Relaxed structures: Y2ScAlN4

Films of Y2ScAlN4 with (11-20) faces were cut to different thicknesses. Each has the bulk's composition, and bare surfaces. The in-plane lattice was held at the bulk's, and all atoms relaxed.

The (11-20) surface of Y2ScAlN4 (R3m), 4.9 Å film, relaxed in PBEsol (VASP):
24
Lattice="10.6739 0 0 -0.9893 5.5407 0 0 0 16.2496" pbc="T T F"
Y 5.236 0.284 6.419
N 9.396 0.89 6.537
N 6.224 2.2 6.537
Y 7.388 4.24 6.462
Sc -0.196 2.745 6.592
N 2.91 2.921 6.592
N 0.658 4.911 6.702
Al 2.323 1.165 6.847
Sc 0.084 0.017 8.125
N 3.821 0.475 8.125
Y 7.847 1.494 8.125
N 0.94 2.001 8.125
Y 4.634 2.902 8.125
N 8.84 3.598 8.125
Al 1.871 4.016 8.125
N 5.775 4.96 8.125
Al 2.323 1.165 9.402
N 0.658 4.911 9.548
N 9.396 0.89 9.713
N 6.224 2.2 9.712
Sc -0.196 2.745 9.658
N 2.91 2.921 9.658
Y 5.236 0.284 9.831
Y 7.388 4.24 9.788

The (11-20) surface of Y2ScAlN4 (R3m), 6.5 Å film, relaxed in PBEsol (VASP):
32
Lattice="10.6739 0 0 -0.9893 5.5407 0 0 0 17.8744" pbc="T T F"
Y 5.209 0.056 6.353
Y 7.354 4.161 6.381
N 6.258 2.045 6.513
N 9.405 0.832 6.63
Sc -0.337 2.691 6.688
N 3.026 3.142 6.664
N 0.625 5.119 6.694
Al 2.352 1.362 7.096
Al 1.873 4.195 7.742
N 5.782 4.832 7.806
N 8.816 3.527 7.898
Sc 0.108 0 8.014
N 3.845 0.513 7.983
Y 7.794 1.393 8.014
Y 4.726 2.764 8.015
N 0.956 2.153 8.16
N 0.462 4.923 9.714
Sc -0.387 2.771 9.86
N 3.351 3.284 9.892
Y 7.299 4.163 9.861
Y 4.231 5.534 9.86
N 9.311 0.757 9.977
Al 2.368 1.425 10.132
N 6.277 2.062 10.069
Al 1.858 4.132 10.779
N 3.52 0.371 11.21
N 1.12 2.349 11.18
N 8.911 3.602 11.244
Sc -0.831 5.461 11.186
N 5.763 4.816 11.362
Y 7.848 1.391 11.494
Y 4.714 2.826 11.521

The (11-20) surface of Y2ScAlN4 (R3m), 8.1 Å film, relaxed in PBEsol (VASP):
40
Lattice="10.6739 0 0 -0.9893 5.5407 0 0 0 19.4991" pbc="T T F"
Y 5.148 0.114 6.35
N 6.223 2.078 6.417
Y 7.386 4.146 6.354
N 9.535 0.927 6.563
Sc -0.116 2.798 6.71
N 2.84 3.035 6.702
N 0.67 4.98 6.818
Al 2.324 1.247 7.051
N 5.778 4.855 7.789
Y 7.83 1.412 7.953
Y 4.686 2.796 7.977
N 8.842 3.551 7.99
Sc 0.072 0.015 8.082
N 3.815 0.557 8.083
Al 1.896 4.17 8.187
N 0.988 2.023 8.322
Y 5.232 0.031 9.75
N 9.244 0.742 9.75
Al 2.23 1.439 9.75
N 6.238 2.107 9.75
Sc -0.394 2.764 9.75
N 3.125 3.403 9.75
Y 7.331 4.166 9.75
N 0.64 4.9 9.75
N 0.988 2.023 11.178
Al 1.896 4.17 11.312
Sc 0.072 0.015 11.417
N 3.815 0.557 11.416
Y 7.83 1.412 11.546
Y 4.686 2.796 11.522
N 8.842 3.551 11.509
N 5.778 4.855 11.711
Al 2.324 1.247 12.448
N 0.67 4.98 12.681
Sc -0.116 2.798 12.789
N 2.84 3.035 12.797
N 9.535 0.927 12.936
Y 5.148 0.114 13.149
N 6.223 2.078 13.082
Y 7.386 4.146 13.145
